Relaxed structures: ZrTiS4

Superlattices of ZrTiS4 and ZrTiSe4 were built with (0001) interfaces. Each has n planes of S and then n of Se, and n was varied. Each stands free: its atoms and lattice relaxed, so the two kinds of layer share one in-plane lattice. The two pure crystals are given unstrained, in the same structure.

ZrTiSe2S2 (P-3m1), 2 + 2 superlattice, relaxed in PBE+D3(BJ):
{"group": "P-3m1", "cell": {"a": 3.562, "c": 11.612}, "sites": [["S", "2d", "1/3", "2/3", 0.371], ["Se", "2d", "1/3", "2/3", 0.8691], ["Ti", "1a", 0, 0, 0], ["Zr", "1b", 0, 0, 0.5]]}

ZrTiSe2S2 (P3m1), 4 + 4 superlattice, relaxed in PBE+D3(BJ):
{"group": "P3m1", "cell": {"a": 3.556, "c": 23.134}, "sites": [["S", "1b", "1/3", "2/3", 0.1805], ["S", "1b", "1/3", "2/3", 0.9456], ["S", "1c", "2/3", "1/3", 0.0621], ["S", "1c", "2/3", "1/3", 0.3101], ["Se", "1b", "1/3", "2/3", 0.4302], ["Se", "1b", "1/3", "2/3", 0.682], ["Se", "1c", "2/3", "1/3", 0.5619], ["Se", "1c", "2/3", "1/3", 0.8275], ["Ti", "1a", 0, 0, 0.0041], ["Ti", "1a", 0, 0, 0.496], ["Zr", "1a", 0, 0, 0.2451], ["Zr", "1a", 0, 0, 0.7549]]}
